Relaxed structures: NbMo

One point defect at a time was put into strained NbMo: Mo vacancy; Nb-on-Mo antisite. The perfect cell has 32 atoms. Its lattice was held, and the atoms relaxed.

NbMo (Cmmm), under -1.5% of biaxial strain in the (100) plane, relaxed in PBEsol (Quantum ESPRESSO):
{"group": "Cmmm", "cell": {"a": 3.23, "b": 4.478, "c": 4.414}, "sites": [["Mo", "2c", 0, 0.5, 0.5], ["Nb", "2a", 0, 0, 0]]}

A neutral Mo vacancy in NbMo (Cmmm), under -1.5% of biaxial strain in the (100) plane, 32-atom cell, relaxed in PBEsol (Quantum ESPRESSO):
{"group": "Immm", "cell": {"a": 8.827, "b": 8.957, "c": 12.921}, "sites": [["Mo", "2a", 0, 0, 0], ["Mo", "2b", 0, 0.5, 0.5], ["Mo", "2d", 0, 0.5, 0], ["Mo", "4i", 0, 0, 0.2474], ["Mo", "4j", 0, 0.5, 0.2487], ["Mo", "8l", 0, 0.2496, 0.3741], ["Mo", "8l", 0, 0.2522, 0.1244], ["Nb", "8k", 0.25, 0.25, 0.25], ["Nb", "8m", 0.2425, 0, 0.3767], ["Nb", "8m", 0.2482, 0.5, 0.3747], ["Nb", "8n", 0.2484, 0.2502, 0.5]]}

A neutral Nb-on-Mo antisite in NbMo (Cmmm), under -1.5% of biaxial strain in the (100) plane, 32-atom cell, relaxed in PBEsol (Quantum ESPRESSO):
{"group": "Immm", "cell": {"a": 8.827, "b": 8.957, "c": 12.921}, "sites": [["Mo", "2a", 0, 0, 0], ["Mo", "2b", 0, 0.5, 0.5], ["Mo", "2d", 0, 0.5, 0], ["Mo", "4i", 0, 0, 0.2497], ["Mo", "4j", 0, 0.5, 0.2503], ["Mo", "8l", 0, 0.2494, 0.1247], ["Mo", "8l", 0, 0.2516, 0.374], ["Nb", "2c", 0, 0, 0.5], ["Nb", "8k", 0.25, 0.25, 0.25], ["Nb", "8m", 0.2478, 0.5, 0.1263], ["Nb", "8m", 0.2494, 0, 0.1247], ["Nb", "8n", 0.25, 0.25, 0.5]]}
